Computed properties of C14H24Pb2 (C2/m)

This crystal was derived from C14H24Si2 (C2/m) by replacing Si by Pb.

Structure relaxed by HSE06+D3 in the program VASP. Also run on that structure: G0W0@r2SCAN (VASP). Relaxed separately: r2SCAN+D3(BJ) (our DFT code).

Computing times, on virtual CPUs of a shared AMD EPYC server
Method | k-points | One run
HSE06+D3 (VASP) | 2×2×3 | not given
r2SCAN+D3(BJ) (our DFT code) | 3×3×4 | 82 s on 1 CPU
r2SCAN+rVV10 (our DFT code) | 3×3×4 | 45 s on 1 CPU
TASK (VASP) | 3×3×4 | not given
M05-2X (VASP) | 2×2×3 | not given
G0W0@r2SCAN (VASP) | 2×2×2 | not given
evGW0@r2SCAN (VASP) | 2×2×2 | not given
G0W0+BSE (VASP) | 3×3×5 | not given
One run is the wall time to compute the 40-atom cell from scratch, at fixed geometry with those k-points, plus any analysis of its bands, orbitals and charges, which differs between methods. Semilocal runs correct the energies, forces and stresses of HSE06+D3 (VASP) for a coarse k-mesh, and a single run's time leaves them out. The time of a method with +BSE in its name includes its semilocal bands and screening, but not the run whose gap it borrows.

The G0W0@r2SCAN gap is rough, as its basis and k-mesh aren't fully converged. Spin-orbit coupling is left out of the properties listed below, though the crystal holds Pb. The formation energy's elemental references include diamond-cubic C. HSE06+D3 (VASP): In tests on layered crystals, this functional mostly had a layer's own lattice within 1%, but put the layers 2 to 3% too far apart. The HSE06+D3 k-mesh is coarse, which can put its gap about 0.05 eV off.

data_C14H24Pb2
_symmetry_space_group_name_H-M 'C2/m'
_symmetry_Int_Tables_number 12
_cell_length_a 14.625
_cell_length_b 11.001
_cell_length_c 5.818
_cell_angle_alpha 90
_cell_angle_beta 108.14
_cell_angle_gamma 90
loop_
_atom_site_label
_atom_site_fract_x
_atom_site_fract_y
_atom_site_fract_z
H1 0.2248 0.1978 0.1412
H2 0.116 0.2368 0.2019
H3 0.3886 0.3521 0.0595
H4 0.6514 0 0.3411
H5 0.2291 0.4191 0.211
H6 0 0.2747 0.5
H7 0.4202 0.1121 0.1229
C1 0.0338 0 0.4592
C2 0.1523 0.1681 0.1274
C3 0.279 0 0.6899
C4 0 0.3733 0.5
C5 0.455 0.0632 0.2885
Pb1 0.1623 0 0.3416

At 0 K, rVV10 in our DFT code finds it unstable, with imaginary vibration at the zone centre (down to 31i cm⁻¹). In r2SCAN+D3(BJ) it is unstable against its elements.

Method | Band gap (eV) | Formation energy (eV/atom) | Volume per atom (Å³)
HSE06+D3 | 5.47 | n/a | 11.12
G0W0@r2SCAN | 6.82 | n/a | n/a
r2SCAN+D3(BJ) | 4.51 | 0.030 | 10.83

The self-consistent evGW0@r2SCAN in the program VASP gives a band gap of 7.08 eV. Excitons were added by the Bethe-Salpeter equation (G0W0+BSE, in VASP), on PBEsol bands moved rigidly to the gap of G0W0@r2SCAN. In tests, such excitons' binding energies lay up to 35% above those of published calculations. The ions are held still. In a polar crystal their screening weakens the real binding, at times severalfold if it is well under 1 eV. The equation's k-mesh and limited bands can put its refractive index 5% off, or 10% near the absorption edge. Too narrow a borrowed gap puts the excitons too low by as much, and an index too high. In G0W0+BSE, the lowest direct exciton's binding energy is 2.11 eV, the lowest bright exciton's energy is 5.89 eV and the mean refractive index at 589 nm is 1.69. The binding energy counts from the smallest direct gap, and that exciton is dark or weak.